Relaxed structures: C2N4O4S3

Biaxial strain was applied to C2N4O4S3 in the (001) plane. Positive strain is tensile. The atoms and the rest of the lattice relaxed, so that the only stress is the imposed one.

C2N4O4S3 (C2/c), relaxed in HSE06+D3 (VASP):
{"group": "C2/c", "cell": {"a": 13.939, "b": 8.45, "c": 8.614, "beta": 126.25}, "sites": [["C", "8f", 0.0498, 0.0329, 0.7517], ["N", "8f", 0.0978, 0.2812, 0.2584], ["N", "8f", 0.1083, 0.1838, 0.773], ["O", "8f", 0.1195, 0.2811, 0.887], ["O", "8f", 0.1477, 0.1981, 0.6784], ["S", "4e", 0, 0.3741, 0.25], ["S", "8f", 0.1375, 0.1093, 0.2536]]}

C2N4O4S3 (C2/c), relaxed in rVV10 (our DFT code):
{"group": "C2/c", "cell": {"a": 13.807, "b": 8.376, "c": 8.383, "beta": 127.24}, "sites": [["C", "8f", 0.0503, 0.0334, 0.3496], ["N", "8f", 0.1034, 0.2908, 0.9447], ["N", "8f", 0.1099, 0.1872, 0.4481], ["O", "8f", 0.123, 0.289, 0.3554], ["O", "8f", 0.1494, 0.1999, 0.627], ["S", "4e", 0, 0.3848, 0.75], ["S", "8f", 0.141, 0.1121, 0.0286]]}

C2N4O4S3 (C2/c), relaxed in r2SCAN+rVV10 (our DFT code):
{"group": "C2/c", "cell": {"a": 13.624, "b": 8.408, "c": 8.318, "beta": 127.03}, "sites": [["C", "8f", 0.0502, 0.0336, 0.3496], ["N", "8f", 0.1019, 0.2853, 0.9431], ["N", "8f", 0.1095, 0.1862, 0.4477], ["O", "8f", 0.1224, 0.2856, 0.3553], ["O", "8f", 0.148, 0.1987, 0.6243], ["S", "4e", 0, 0.3783, 0.75], ["S", "8f", 0.1403, 0.1097, 0.0269]]}

C2N4O4S3 (C2/c), -1% biaxial strain in the (001) plane, relaxed in HSE06+D3 (VASP):
{"group": "C2/c", "cell": {"a": 14.006, "b": 8.368, "c": 8.609, "beta": 126.91}, "sites": [["C", "8f", 0.0497, 0.0339, 0.252], ["N", "8f", 0.0975, 0.283, 0.7586], ["N", "8f", 0.1083, 0.1862, 0.2739], ["O", "8f", 0.1202, 0.2843, 0.3889], ["O", "8f", 0.1471, 0.2007, 0.1792], ["S", "4e", 0, 0.3768, 0.75], ["S", "8f", 0.1371, 0.1095, 0.7542]]}

C2N4O4S3 (C2/c), -1% biaxial strain in the (001) plane, relaxed in rVV10 (our DFT code):
{"group": "C2/c", "cell": {"a": 13.665, "b": 8.292, "c": 8.377, "beta": 126.69}, "sites": [["C", "8f", 0.0501, 0.0335, 0.3489], ["N", "8f", 0.1032, 0.2936, 0.9433], ["N", "8f", 0.1097, 0.1887, 0.4466], ["O", "8f", 0.1238, 0.2912, 0.3544], ["O", "8f", 0.1486, 0.2018, 0.6245], ["S", "4e", 0, 0.3884, 0.75], ["S", "8f", 0.1405, 0.1132, 0.0268]]}

C2N4O4S3 (C2/c), -1% biaxial strain in the (001) plane, relaxed in r2SCAN+D3(BJ) (our DFT code):
{"group": "C2/c", "cell": {"a": 13.625, "b": 8.354, "c": 8.388, "beta": 126.85}, "sites": [["C", "8f", 0.0498, 0.0331, 0.3487], ["N", "8f", 0.101, 0.2876, 0.9413], ["N", "8f", 0.1091, 0.1864, 0.4458], ["O", "8f", 0.1225, 0.2861, 0.3544], ["O", "8f", 0.1473, 0.1993, 0.6204], ["S", "4e", 0, 0.3812, 0.75], ["S", "8f", 0.139, 0.1111, 0.0242]]}

C2N4O4S3 (C2/c), -1% biaxial strain in the (001) plane, relaxed in r2SCAN+rVV10 (our DFT code):
{"group": "C2/c", "cell": {"a": 13.476, "b": 8.323, "c": 8.309, "beta": 126.48}, "sites": [["C", "8f", 0.0499, 0.033, 0.3491], ["N", "8f", 0.1016, 0.2889, 0.9421], ["N", "8f", 0.1093, 0.1869, 0.4466], ["O", "8f", 0.1231, 0.2873, 0.3547], ["O", "8f", 0.1474, 0.1995, 0.6223], ["S", "4e", 0, 0.3828, 0.75], ["S", "8f", 0.1397, 0.1116, 0.0254]]}

C2N4O4S3 (C2/c), -2% biaxial strain in the (001) plane, relaxed in HSE06+D3 (VASP):
{"group": "C2/c", "cell": {"a": 14.086, "b": 8.284, "c": 8.603, "beta": 127.56}, "sites": [["C", "8f", 0.0495, 0.0337, 0.2521], ["N", "8f", 0.0972, 0.2863, 0.7591], ["N", "8f", 0.1081, 0.1874, 0.2747], ["O", "8f", 0.1209, 0.2862, 0.3911], ["O", "8f", 0.1462, 0.2021, 0.1797], ["S", "4e", 0, 0.3809, 0.75], ["S", "8f", 0.1366, 0.111, 0.7547]]}

C2N4O4S3 (C2/c), -2% biaxial strain in the (001) plane, relaxed in rVV10 (our DFT code):
{"group": "C2/c", "cell": {"a": 13.529, "b": 8.209, "c": 8.373, "beta": 126.15}, "sites": [["C", "8f", 0.0499, 0.0333, 0.3484], ["N", "8f", 0.1028, 0.2967, 0.9423], ["N", "8f", 0.1096, 0.1898, 0.4452], ["O", "8f", 0.1247, 0.2929, 0.3534], ["O", "8f", 0.1478, 0.2034, 0.622], ["S", "4e", 0, 0.3923, 0.75], ["S", "8f", 0.1399, 0.1146, 0.0254]]}

C2N4O4S3 (C2/c), -2% biaxial strain in the (001) plane, relaxed in r2SCAN+D3(BJ) (our DFT code):
{"group": "C2/c", "cell": {"a": 13.49, "b": 8.27, "c": 8.383, "beta": 126.35}, "sites": [["C", "8f", 0.0496, 0.0328, 0.3481], ["N", "8f", 0.1007, 0.2908, 0.9403], ["N", "8f", 0.109, 0.1875, 0.4447], ["O", "8f", 0.1233, 0.288, 0.3537], ["O", "8f", 0.1465, 0.2008, 0.6183], ["S", "4e", 0, 0.3852, 0.75], ["S", "8f", 0.1385, 0.1126, 0.0228]]}

C2N4O4S3 (C2/c), -2% biaxial strain in the (001) plane, relaxed in r2SCAN+rVV10 (our DFT code):
{"group": "C2/c", "cell": {"a": 13.342, "b": 8.239, "c": 8.304, "beta": 125.96}, "sites": [["C", "8f", 0.0497, 0.0328, 0.3486], ["N", "8f", 0.1013, 0.292, 0.9411], ["N", "8f", 0.1092, 0.188, 0.4454], ["O", "8f", 0.1239, 0.2892, 0.354], ["O", "8f", 0.1466, 0.201, 0.6202], ["S", "4e", 0, 0.3868, 0.75], ["S", "8f", 0.1391, 0.1131, 0.0239]]}

C2N4O4S3 (C2/c), -3% biaxial strain in the (001) plane, relaxed in HSE06+D3 (VASP):
{"group": "C2/c", "cell": {"a": 13.962, "b": 8.199, "c": 8.599, "beta": 127.16}, "sites": [["C", "8f", 0.0493, 0.0333, 0.3463], ["N", "8f", 0.0969, 0.2896, 0.9343], ["N", "8f", 0.108, 0.1884, 0.4402], ["O", "8f", 0.1218, 0.2878, 0.3501], ["O", "8f", 0.1453, 0.2037, 0.6103], ["S", "4e", 0, 0.385, 0.75], ["S", "8f", 0.1361, 0.1126, 0.0171]]}

C2N4O4S3 (C2/c), -3% biaxial strain in the (001) plane, relaxed in rVV10 (our DFT code):
{"group": "C2/c", "cell": {"a": 13.391, "b": 8.125, "c": 8.372, "beta": 125.6}, "sites": [["C", "8f", 0.0496, 0.0333, 0.3478], ["N", "8f", 0.1025, 0.2996, 0.9412], ["N", "8f", 0.1094, 0.1912, 0.4437], ["O", "8f", 0.1257, 0.2946, 0.3523], ["O", "8f", 0.1467, 0.2056, 0.6192], ["S", "4e", 0, 0.3959, 0.75], ["S", "8f", 0.1393, 0.1157, 0.0238]]}

C2N4O4S3 (C2/c), -3% biaxial strain in the (001) plane, relaxed in r2SCAN+D3(BJ) (our DFT code):
{"group": "C2/c", "cell": {"a": 13.352, "b": 8.186, "c": 8.377, "beta": 125.8}, "sites": [["C", "8f", 0.0493, 0.0327, 0.8476], ["N", "8f", 0.1004, 0.2939, 0.4392], ["N", "8f", 0.1088, 0.1887, 0.9434], ["O", "8f", 0.1242, 0.2898, 0.8529], ["O", "8f", 0.1456, 0.2024, 0.116], ["S", "4e", 0, 0.3891, 0.25], ["S", "8f", 0.1379, 0.1139, 0.5213]]}

C2N4O4S3 (C2/c), -3% biaxial strain in the (001) plane, relaxed in r2SCAN+rVV10 (our DFT code):
{"group": "C2/c", "cell": {"a": 13.207, "b": 8.155, "c": 8.299, "beta": 125.41}, "sites": [["C", "8f", 0.0495, 0.0325, 0.348], ["N", "8f", 0.1009, 0.2953, 0.9401], ["N", "8f", 0.109, 0.189, 0.4442], ["O", "8f", 0.1248, 0.2908, 0.3532], ["O", "8f", 0.1457, 0.2024, 0.6179], ["S", "4e", 0, 0.3908, 0.75], ["S", "8f", 0.1386, 0.1146, 0.0225]]}

C2N4O4S3 (C2/c), -3% biaxial strain in the (001) plane, other dimensions held, relaxed in HSE06+D3 (VASP):
{"group": "C2/c", "cell": {"a": 13.891, "b": 8.199, "c": 8.51, "beta": 127.46}, "sites": [["C", "8f", 0.05, 0.0347, 0.2517], ["N", "8f", 0.0986, 0.2879, 0.7592], ["N", "8f", 0.109, 0.1898, 0.274], ["O", "8f", 0.1223, 0.2897, 0.3917], ["O", "8f", 0.1472, 0.2048, 0.1773], ["S", "4e", 0, 0.3834, 0.75], ["S", "8f", 0.1385, 0.111, 0.7545]]}

C2N4O4S3 (C2/c), -3% biaxial strain in the (001) plane, other dimensions held, relaxed in rVV10 (our DFT code):
{"group": "C2/c", "cell": {"a": 13.395, "b": 8.125, "c": 8.291, "beta": 126.4}, "sites": [["C", "8f", 0.0503, 0.0336, 0.3499], ["N", "8f", 0.1041, 0.2988, 0.9454], ["N", "8f", 0.1101, 0.1915, 0.4478], ["O", "8f", 0.126, 0.2956, 0.3559], ["O", "8f", 0.1481, 0.2053, 0.6263], ["S", "4e", 0, 0.3951, 0.75], ["S", "8f", 0.1416, 0.1151, 0.0298]]}

C2N4O4S3 (C2/c), -3% biaxial strain in the (001) plane, other dimensions held, relaxed in r2SCAN+D3(BJ) (our DFT code):
{"group": "C2/c", "cell": {"a": 13.356, "b": 8.186, "c": 8.308, "beta": 126.54}, "sites": [["C", "8f", 0.05, 0.033, 0.3494], ["N", "8f", 0.1019, 0.2932, 0.9429], ["N", "8f", 0.1096, 0.1891, 0.447], ["O", "8f", 0.1245, 0.2907, 0.3558], ["O", "8f", 0.1472, 0.2024, 0.6222], ["S", "4e", 0, 0.3884, 0.75], ["S", "8f", 0.1401, 0.1133, 0.0265]]}

C2N4O4S3 (C2/c), -3% biaxial strain in the (001) plane, other dimensions held, relaxed in r2SCAN+rVV10 (our DFT code):
{"group": "C2/c", "cell": {"a": 13.21, "b": 8.155, "c": 8.225, "beta": 126.15}, "sites": [["C", "8f", 0.0501, 0.0329, 0.3499], ["N", "8f", 0.1025, 0.2946, 0.9438], ["N", "8f", 0.1098, 0.1894, 0.4478], ["O", "8f", 0.1251, 0.2918, 0.3562], ["O", "8f", 0.1473, 0.2024, 0.6243], ["S", "4e", 0, 0.39, 0.75], ["S", "8f", 0.1407, 0.1139, 0.0278]]}
